Cu2PI (R-3m)

This crystal was built from Mn2PBr (R-3m; itself made from MnS by substitution) by replacing Br by I, then replacing Mn by Cu.

Method
We optimised the atoms and lattice with plane-wave PBEsol in VASP, keeping the symmetry. For comparison we relaxed it with the machine-learned potential PET-OMat-S.

Computing times, on virtual CPUs of a shared server
Method | k-points | One run
PBEsol (VASP) | 12×12×12 | 2.8 min on 2 CPUs
TPSS (VASP) | 12×12×12 | 25 min on 2 CPUs
PET-OMat-S | n/a | under 1 s on 1 CPU
One run is the wall time to compute the 4-atom cell from scratch, at fixed geometry with those k-points, plus any analysis of its bands, orbitals and charges, which differs between methods.

A machine-learned potential finds that this structure, once disturbed, distorts and gains at least 184 meV per atom. The density of states is a broadened average over interpolated bands, and can be 20% or more from the value at the Fermi level itself. The formation energy's elemental references include the I2 molecule and orthorhombic P. The Fermi velocity is from interpolated bands, which at times puts it 10 to 20% too low.

Properties
Property | PBEsol | PET-OMat-S
Formation energy (eV/atom) | 0.061 | 0.138
Volume per atom (Å³) | 17.38 | 18.30
Bulk modulus (GPa) | n/a | 61
Density of states at E_F (states/eV per atom) | 0.53 | n/a
Mean Fermi velocity (10⁵ m/s) | 6.5 | n/a

It has no band gap in PBEsol, and the states at the Fermi level are mainly Cu d and P p.

Stability
At 0 K, PET-OMat-S finds it unstable, with imaginary vibration at the zone centre (down to 35i cm⁻¹). In PBEsol it is unstable against its elements.

Structure
data_Cu2PI
_symmetry_space_group_name_H-M 'R-3m'
_symmetry_Int_Tables_number 166
_cell_length_a 3.695
_cell_length_b 3.695
_cell_length_c 17.644
_cell_angle_alpha 90
_cell_angle_beta 90
_cell_angle_gamma 120
loop_
_atom_site_label
_atom_site_fract_x
_atom_site_fract_y
_atom_site_fract_z
P1 0 0 0.5
Cu1 0 0 0.225
I1 0 0 0